Relaxed structures: Ge4SnC3

One point defect at a time was put into Ge4SnC3: C vacancy (site 3 of 3); Ge vacancy (site 4 of 4); Sn vacancy. The perfect cell has 32 atoms. Its lattice was held, and the atoms relaxed.

A neutral C vacancy (site 3 of 3) in Ge4SnC3 (P3m1), 32-atom cell, relaxed in PBE (GPAW):
{"group": "P3m1", "cell": {"a": 7.028, "c": 12.121}, "sites": [["C", "1a", 0, 0, 0.2829], ["C", "1a", 0, 0, 0.7945], ["C", "3d", 0.5011, 0.0021, 0.9372], ["C", "3d", 0.5011, 0.0021, 0.2866], ["C", "3d", 0.5011, 0.0022, 0.8087], ["Ge", "1a", 0, 0, 0.4474], ["Ge", "1c", "2/3", "1/3", 0.5498], ["Ge", "1c", "2/3", "1/3", 0.7534], ["Ge", "1c", "2/3", "1/3", 0.9977], ["Ge", "3d", 0.0001, 0.5, 0.4489], ["Ge", "3d", 0.1632, 0.3264, 0.756], ["Ge", "3d", 0.1673, 0.3346, 0.5496], ["Ge", "3d", 0.178, 0.3559, 0.9981], ["Sn", "1c", "2/3", "1/3", 0.2199], ["Sn", "3d", 0.1687, 0.3374, 0.2198]]}

A neutral Ge vacancy (site 4 of 4) in Ge4SnC3 (P3m1), 32-atom cell, relaxed in PBE (GPAW):
{"group": "P3m1", "cell": {"a": 7.028, "c": 12.121}, "sites": [["C", "1b", "1/3", "2/3", 0.291], ["C", "1b", "1/3", "2/3", 0.8083], ["C", "1b", "1/3", "2/3", 0.939], ["C", "3d", 0.3277, 0.1638, 0.2862], ["C", "3d", 0.3611, 0.1806, 0.9287], ["C", "3d", 0.3919, 0.196, 0.8127], ["Ge", "1a", 0, 0, 0.5887], ["Ge", "1a", 0, 0, 0.9775], ["Ge", "1b", "1/3", "2/3", 0.4547], ["Ge", "3d", 0.0039, 0.5019, 0.0002], ["Ge", "3d", 0.2975, 0.1488, 0.4487], ["Ge", "3d", 0.501, 0.002, 0.7479], ["Ge", "3d", 0.5081, 0.0163, 0.5446], ["Sn", "1a", 0, 0, 0.2079], ["Sn", "3d", 0.0005, 0.5003, 0.2241]]}

A neutral Sn vacancy in Ge4SnC3 (P3m1), 32-atom cell, relaxed in PBE (GPAW):
{"group": "P3m1", "cell": {"a": 7.028, "c": 12.121}, "sites": [["C", "1b", "1/3", "2/3", 0.2847], ["C", "1b", "1/3", "2/3", 0.8091], ["C", "1b", "1/3", "2/3", 0.9392], ["C", "3d", 0.338, 0.169, 0.2821], ["C", "3d", 0.3391, 0.1695, 0.8129], ["C", "3d", 0.3429, 0.1714, 0.9395], ["Ge", "1a", 0, 0, 0.0275], ["Ge", "1a", 0, 0, 0.5489], ["Ge", "1a", 0, 0, 0.757], ["Ge", "1b", "1/3", "2/3", 0.4465], ["Ge", "3d", 0.0007, 0.5004, 0.7506], ["Ge", "3d", 0.328, 0.164, 0.4375], ["Ge", "3d", 0.5022, 0.0043, 0.0003], ["Ge", "3d", 0.5037, 0.0074, 0.5467], ["Sn", "3d", 0.5001, 0.0003, 0.2199]]}
